Relaxed structures: Ag2SnGeBr6

In Ag2SnGeBr6, one Br atom in 18 (site 1 of 2) was replaced by S or I. All runs used one cell of 30 atoms, in which the atoms and the lattice relaxed.

Ag2SnGeBr6 (R3), relaxed in r2SCAN (our DFT code):
{"group": "R3", "cell": {"a": 7.406, "c": 20.475}, "sites": [["Ag", "3a", 0, 0, 0.5113], ["Ag", "3a", 0, 0, 0.9959], ["Br", "9b", 0.045, 0.3594, 0.5656], ["Br", "9b", 0.0752, 0.7191, 0.0677], ["Ge", "3a", 0, 0, 0.3317], ["Sn", "3a", 0, 0, 0.818]]}

Ag2SnGeBr6 (R3), relaxed in SG4 (VASP):
{"group": "R3", "cell": {"a": 7.178, "c": 19.534}, "sites": [["Ag", "3a", 0, 0, 0.5067], ["Ag", "3a", 0, 0, 0.9964], ["Br", "9b", 0.0207, 0.35, 0.5708], ["Br", "9b", 0.0492, 0.6929, 0.0684], ["Ge", "3a", 0, 0, 0.3212], ["Sn", "3a", 0, 0, 0.815]]}

S substituting for Br (site 1 of 2) in Ag2SnGeBr6 (R3), 1 in 18, relaxed in r2SCAN (our DFT code):
30
Lattice="-7.2335 -0.0881 -0.053 -3.6954 -6.3186 0.0686 0.1544 -0.3113 20.3483" pbc="T T T"
Br -5.607 -1.843 1.232
Br -2.173 -0.406 1.304
Br -2.701 -4.046 1.381
Sn -7.092 -4.271 3.088
Ag -3.551 -2.215 3.578
Br -8.268 -6.199 4.653
Br -4.932 -4.247 4.8
Br -8.331 -2.397 4.798
Ag -7.23 -4.367 6.704
Ge -7.214 -0.361 6.815
Br -5.86 -6.356 8.106
Br -9.571 -4.781 8.305
Br -6.467 -2.22 8.356
Sn -3.45 -2.617 9.919
Br -4.957 -4.371 11.394
Br -8.583 -6.441 11.676
Ag -0.262 -0.558 11.704
S -1.707 -2.499 11.92
Ge -7.724 -4.281 12.96
Ag -3.585 -2.023 13.585
Br -5.966 -2.356 14.755
Br -9.491 -4.525 14.906
Br -5.809 -6.348 14.996
Sn -7.014 -0.349 16.459
Ag -7.032 -4.623 16.827
Br -8.044 -2.35 18.01
Br -8.451 -6.636 18.178
Br -4.626 -4.694 18.329
Ag -10.651 -6.664 20.113
Ge -3.325 -2.43 20.213

S substituting for Br (site 1 of 2) in Ag2SnGeBr6 (R3), 1 in 18, relaxed in PBEsol (our DFT code):
30
Lattice="-6.9986 -0.063 -0.0347 -3.5554 -6.1447 0.0314 0.1009 -0.1606 19.84" pbc="T T T"
Br -5.564 -1.953 1.317
Br -2.208 -0.285 1.299
Br -2.472 -3.986 1.358
Sn -6.889 -4.178 2.933
Ag -3.391 -2.148 3.347
Br -8.031 -6.139 4.652
Br -4.642 -4.198 4.666
Br -8.005 -2.185 4.697
Ge -6.88 -0.183 6.388
Ag -6.873 -4.21 6.476
Br -5.587 -6.18 7.925
Br -9.215 -4.408 7.939
Br -5.879 -2.058 7.884
Sn -3.296 -2.226 9.5
Br -4.895 -4.03 11.105
Br -8.29 -6.201 11.292
Ag -0.327 -0.279 11.389
S -1.588 -2.274 11.619
Ge -7.296 -4.034 12.698
Ag -3.566 -1.995 13.064
Br -5.796 -2.307 14.451
Br -9.242 -4.189 14.56
Br -5.917 -6.155 14.691
Sn -3.483 -6.27 16.186
Ag -6.984 -4.376 16.426
Br -7.951 -2.268 17.808
Br -4.616 -4.301 18.009
Br -4.616 -0.205 17.976
Ge -3.378 -2.265 19.528
Ag -10.403 -6.354 19.663

S substituting for Br (site 1 of 2) in Ag2SnGeBr6 (R3), 1 in 18, relaxed in SG4 (VASP):
30
Lattice="-7.0019 -0.0737 -0.0306 -3.5662 -6.1819 0.0481 0.0897 -0.2095 19.8165" pbc="T T T"
Br -2.499 -4.003 1.332
Br -5.55 -1.986 1.265
Br -2.233 -0.325 1.286
Sn -6.902 -4.215 2.979
Ag -3.446 -2.188 3.375
Br -8.075 -6.164 4.633
Br -4.683 -4.236 4.696
Br -8.052 -2.243 4.71
Ge -6.929 -0.249 6.441
Ag -6.947 -4.271 6.495
Br -5.655 -6.266 7.932
Br -5.972 -2.125 7.937
Br -9.28 -4.503 7.995
Sn -3.327 -2.286 9.543
Br -4.89 -4.106 11.18
Br -8.229 -6.242 11.357
Ag -0.245 -0.32 11.414
S -1.533 -2.314 11.574
Ge -7.281 -4.04 12.703
Ag -3.489 -2.04 13.059
Br -5.794 -2.252 14.389
Br -9.259 -4.317 14.549
Br -5.858 -6.107 14.625
Sn -3.489 -6.323 16.155
Ag -7.004 -4.472 16.478
Br -7.993 -2.267 17.677
Br -4.664 -0.312 17.863
Br -4.612 -4.41 17.965
Ge -3.362 -2.335 19.54
Ag -10.431 -6.456 19.665

I substituting for Br (site 1 of 2) in Ag2SnGeBr6 (R3), 1 in 18, relaxed in r2SCAN (our DFT code):
30
Lattice="-7.4164 0.0224 -0.0448 -3.6893 -6.4099 0.0065 0.1353 -0.0978 20.5987" pbc="T T T"
Br -2.951 -4.118 1.381
Br -5.826 -1.791 1.385
Br -2.374 -0.482 1.394
Sn -7.42 -4.257 3.084
Ag -3.693 -2.129 3.642
Br -5.207 -4.155 4.714
Br -8.398 -6.237 4.758
Br -8.64 -2.424 4.753
Ag -7.391 -4.325 6.746
Ge -3.689 -6.429 6.781
Br -6.581 -1.991 8.076
Br -5.799 -6.123 8.208
Br -9.78 -4.765 8.218
Sn -3.727 -2.106 9.912
Ag -3.556 -6.29 10.535
Br -4.722 -4.061 11.607
I -1.268 -2.11 11.613
Br -4.798 -0.227 11.599
Ag -3.509 -2.241 13.608
Ge -7.256 -4.394 13.773
Br -5.865 -2.735 15.141
Br -6.533 -6.401 15.198
Br -9.37 -4.014 15.173
Sn -7.276 -0.106 16.846
Ag -7.256 -4.37 17.402
Br -8.779 -6.374 18.526
Br -4.776 -4.683 18.529
Br -8.266 -2.07 18.518
Ag -7.281 -0.094 20.495
Ge -3.584 -2.232 20.564

I substituting for Br (site 1 of 2) in Ag2SnGeBr6 (R3), 1 in 18, relaxed in PBEsol (our DFT code):
30
Lattice="-7.1812 0.0734 -0.0587 -3.5275 -6.1757 -0.0074 0.1765 -0.0777 19.6053" pbc="T T T"
Br -2.641 -3.952 1.293
Br -5.734 -1.872 1.337
Br -2.384 -0.262 1.343
Sn -7.151 -4.072 2.809
Ag -3.565 -2.016 3.376
Br -4.912 -4.098 4.55
Br -8.285 -6.059 4.605
Br -8.349 -2.153 4.607
Ge -0.028 -0.072 6.199
Ag -7.127 -4.168 6.424
Br -6.2 -1.891 7.659
Br -5.709 -6.057 7.831
Br -9.548 -4.382 7.811
Sn -3.595 -2.015 9.332
Ag -10.491 -5.97 9.886
I -1.095 -2.086 11.081
Br -4.6 -4.014 11.244
Br -4.571 -0.072 11.168
Ge -6.922 -4.169 12.853
Ag -3.293 -2.132 12.987
Br -6.019 -6.092 14.437
Br -5.712 -2.362 14.408
Br -9.125 -3.957 14.476
Sn -6.983 0.008 15.935
Ag -6.932 -4.083 16.453
Br -8.271 -6.158 17.686
Br -4.523 -4.308 17.727
Br -8.101 -1.981 17.757
Ge -3.389 -2.124 19.31
Ag -6.974 -0.039 19.529

I substituting for Br (site 1 of 2) in Ag2SnGeBr6 (R3), 1 in 18, relaxed in SG4 (VASP):
30
Lattice="-7.1967 0.069 -0.0598 -3.539 -6.1901 -0.0116 0.1794 -0.0656 19.6633" pbc="T T T"
Br -2.665 -3.956 1.292
Br -5.736 -1.862 1.332
Br -2.391 -0.283 1.338
Sn -7.174 -4.081 2.85
Ag -3.559 -2.019 3.383
Br -4.927 -4.098 4.549
Br -8.273 -6.064 4.616
Br -8.356 -2.169 4.609
Ge -0.013 -0.053 6.263
Ag -7.116 -4.178 6.419
Br -6.217 -1.887 7.68
Br -9.547 -4.405 7.816
Br -5.686 -6.055 7.854
Sn -3.602 -2.024 9.392
Ag -10.53 -5.983 9.906
I -1.098 -2.092 11.109
Br -4.606 -4.004 11.249
Br -4.586 -0.087 11.186
Ge -6.964 -4.165 12.929
Ag -3.302 -2.121 12.994
Br -5.729 -2.383 14.434
Br -6.059 -6.099 14.471
Br -9.134 -3.948 14.504
Sn -7.014 0.002 16.012
Ag -6.955 -4.097 16.496
Br -8.318 -6.163 17.73
Br -4.54 -4.322 17.764
Br -8.112 -1.975 17.789
Ge -3.412 -2.113 19.411
Ag -6.997 -0.025 19.563
